Cd2HgCl6 (Immm)

This crystal was modelled from Cd2HgF6 (Immm; itself made from CdF2 by substitution) by replacing F by Cl.

How was it computed?
Quantum ESPRESSO relaxed the cell in LDA, with GBRV 1.5 ultrasoft LDA pseudopotentials, cutoffs of 45 Ry for the orbitals and 360 Ry for the density, and Gaussian smearing of 0.1 eV. That geometry also served for the hybrid HSE06@PBE (GPAW), rSCAN (VASP) and optB86b-vdW (VASP).

Computing times, on virtual CPUs of a shared server
Method | k-points | One run
LDA (Quantum ESPRESSO) | 6×6×6 | 3.4 min on 8 CPUs
optB86b-vdW (VASP) | 6×6×6 | not given
rSCAN (VASP) | 6×6×6 | not given
HSE06@PBE (GPAW) | 3×3×3 | not given
One run is the wall time to compute the 9-atom cell from scratch, at fixed geometry with those k-points, plus any analysis of its bands, orbitals and charges, which differs between methods.

The cell's proportions changed by 52% as it relaxed. A machine-learned potential finds that this structure, once disturbed, distorts and gains at least 96 meV per atom. Spin-orbit coupling is left out of the properties listed below, though the crystal holds Hg.

What does the calculation predict?
Property | Method and value
Band gap (eV) | LDA gives 1.56, HSE06@PBE gives 3.08, rSCAN gives 2.31, optB86b-vdW gives 1.77
Formation energy (eV/atom) | LDA gives −0.961
Volume per atom (Å³) | LDA gives 23.65
Harmonic-mean electron mass (m_e) | LDA gives 0.314, optB86b-vdW gives 0.338

In LDA the gap is nearly direct; the valence edge is mainly Cl p. The machine-learned potential SevenNet-l3i5 has no result, as it relaxes the crystal to another structure.

Where are the atoms?
The crystal is orthorhombic (Immm). Its primitive cell in POSCAR format:
Cd2HgCl6
1.0
0 0 -5.7085
0 -6.6127 0
-5.6393 3.3063 2.8543
Cl Cd Hg
6 2 1
Direct
0.1686 0.4259 0.3372
0.1686 0.9112 0.3372
0.5 0.7552 0
0.5 0.2448 0
0.8314 0.0888 0.6628
0.8314 0.5741 0.6628
0.6657 0.6657 0.3313
0.3343 0.3343 0.6687
0 0 0

Cd has 4 Cl at 2.52 to 2.53 Å; Hg has 4 Cl at 2.55 Å.